Relaxed structures: Cd4HgS2Se3

In Cd4HgS2Se3, a fraction x of the Se atoms was replaced by Te. Every composition used one cell of 10 atoms with 3 of these sites, and the atoms and the lattice relaxed.

Cd4HgS2Se3 (Cm), relaxed in PBEsol (VASP):
{"group": "Cm", "cell": {"a": 22.034, "b": 4.244, "c": 5.99, "beta": 105.77}, "sites": [["Cd", "2a", 0.1043, 0.5, 0.6133], ["Cd", "2a", 0.3004, 0.5, 0.809], ["Cd", "2a", 0.4004, 0, 0.3867], ["Cd", "2a", 0.4952, 0.5, 0.0026], ["Hg", "2a", 0.1995, 0, 0.1882], ["S", "2a", 0.202, 0.5, 0.9504], ["S", "2a", 0.3983, 0.5, 0.1505], ["Se", "2a", 0.0991, 0, 0.3498], ["Se", "2a", 0.3009, 0, 0.5505], ["Se", "2a", 0.4999, 0, 0.749]]}

Cd4HgS2TeSe2 (Cm), relaxed in PBEsol (VASP):
{"group": "Cm", "cell": {"a": 22.34, "b": 4.302, "c": 6.054, "beta": 105.71}, "sites": [["Cd", "2a", 0.1105, 0.5, 0.6127], ["Cd", "2a", 0.3012, 0.5, 0.8013], ["Cd", "2a", 0.3945, 0, 0.3771], ["Cd", "2a", 0.495, 0.5, 0.0314], ["Hg", "2a", 0.1986, 0, 0.1774], ["S", "2a", 0.205, 0.5, 0.9519], ["S", "2a", 0.395, 0.5, 0.1497], ["Se", "2a", 0.1023, 0, 0.3538], ["Se", "2a", 0.2976, 0, 0.5463], ["Te", "2a", 0.0003, 0.5, 0.7485]]}

Cd4HgS2Te2Se (Cm), relaxed in PBEsol (VASP):
{"group": "Cm", "cell": {"a": 22.615, "b": 4.357, "c": 6.132, "beta": 105.72}, "sites": [["Cd", "2a", 0.1058, 0.5, 0.6346], ["Cd", "2a", 0.2991, 0.5, 0.8291], ["Cd", "2a", 0.4067, 0, 0.3751], ["Cd", "2a", 0.4888, 0.5, 0.9763], ["Hg", "2a", 0.1995, 0, 0.1881], ["S", "2a", 0.2019, 0.5, 0.9575], ["S", "2a", 0.399, 0.5, 0.148], ["Se", "2a", 0.4995, 0, 0.7447], ["Te", "2a", 0.0954, 0, 0.3441], ["Te", "2a", 0.3044, 0, 0.5525]]}

Cd4HgS2Te3 (Cm), relaxed in r2SCAN (VASP):
{"group": "Cm", "cell": {"a": 23.158, "b": 4.461, "c": 6.253, "beta": 105.64}, "sites": [["Cd", "2a", 0.112, 0.5, 0.5917], ["Cd", "2a", 0.2996, 0.5, 0.777], ["Cd", "2a", 0.4008, 0, 0.4346], ["Cd", "2a", 0.4883, 0.5, 0.9738], ["Hg", "2a", 0.1988, 0, 0.2182], ["S", "2a", 0.2047, 0.5, 0.4518], ["S", "2a", 0.3958, 0.5, 0.6435], ["Te", "2a", 0.0003, 0.5, 0.2561], ["Te", "2a", 0.0985, 0, 0.8494], ["Te", "2a", 0.3013, 0, 0.0539]]}

Cd4HgS2Te3 (Cm), relaxed in PBEsol (VASP):
{"group": "Cm", "cell": {"a": 22.935, "b": 4.415, "c": 6.2, "beta": 105.68}, "sites": [["Cd", "2a", 0.112, 0.5, 0.6318], ["Cd", "2a", 0.2998, 0.5, 0.8221], ["Cd", "2a", 0.4009, 0, 0.368], ["Cd", "2a", 0.4882, 0.5, 0.0036], ["Hg", "2a", 0.1988, 0, 0.1774], ["S", "2a", 0.2047, 0.5, 0.958], ["S", "2a", 0.3956, 0.5, 0.1487], ["Te", "2a", 0.0005, 0.5, 0.7451], ["Te", "2a", 0.0984, 0, 0.347], ["Te", "2a", 0.3011, 0, 0.5482]]}
